Relaxed structures: Si3CGe2

In Si3CGe2, one C atom in 5 was replaced by N or P. All runs used one cell of 30 atoms, in which the atoms and the lattice relaxed.

Si3CGe2 (I-4m2), relaxed in LDA (GPAW):
{"group": "I-4m2", "cell": {"a": 3.595, "c": 15.535}, "sites": [["C", "2d", 0, 0.5, 0.75], ["Ge", "4f", 0, 0.5, 0.0933], ["Si", "2a", 0, 0, 0], ["Si", "4e", 0, 0, 0.3122]]}

N substituting for C in Si3CGe2 (I-4m2), 1 in 5, relaxed in LDA (GPAW):
30
Lattice="-7.2498 3.3915 0.0913 -3.8796 -7.2923 0.0501 5.4666 1.9467 7.5815" pbc="T T T"
Si -7.402 -0.205 0.17
Si -0.042 -0.116 0.331
Ge -5.587 -3.582 1.203
Ge -2.025 -3.64 1.449
Ge -5.4 -0.083 1.426
Ge -2.046 -0.053 1.585
Ge -5.356 3.184 1.776
Si -1.542 1.982 2.74
Si -2.025 -5.462 2.919
Si -5.703 -1.913 2.873
Si -2.24 -1.906 3.025
Si -4.423 1.395 3.259
N -3.006 2.427 3.643
C 0.064 1.804 3.777
C -4.028 -2.114 3.888
C -7.448 -1.812 3.86
C -0.67 -1.822 4.034
Si -0.213 -0.094 4.685
Si -3.449 3.787 4.695
Si -0.257 -3.51 4.769
Si -4.038 -0.445 4.841
Si -3.915 -3.801 4.867
Ge 1.833 -0.069 5.824
Ge -2.076 -0.003 6.168
Ge -2.055 -3.708 6.257
Ge 1.512 -3.722 6.357
Ge -1.835 3.581 6.36
Si 1.764 -1.715 7.444
Si 1.803 1.657 7.469
Si -2.143 -1.867 7.663

P substituting for C in Si3CGe2 (I-4m2), 1 in 5, relaxed in LDA (GPAW):
{"group": "I-4", "cell": {"a": 8.201, "c": 15.434}, "sites": [["C", "8g", 0.0828, 0.7961, 0.7498], ["Ge", "4f", 0, 0.5, 0.5938], ["Ge", "8g", 0.1047, 0.8025, 0.0932], ["Ge", "8g", 0.1055, 0.8046, 0.4078], ["P", "2c", 0, 0.5, 0.25], ["Si", "2a", 0, 0, 0], ["Si", "4e", 0, 0, 0.3122], ["Si", "8g", 0.0942, 0.3038, 0.4976], ["Si", "8g", 0.108, 0.3062, 0.8113], ["Si", "8g", 0.1168, 0.2628, 0.1813]]}
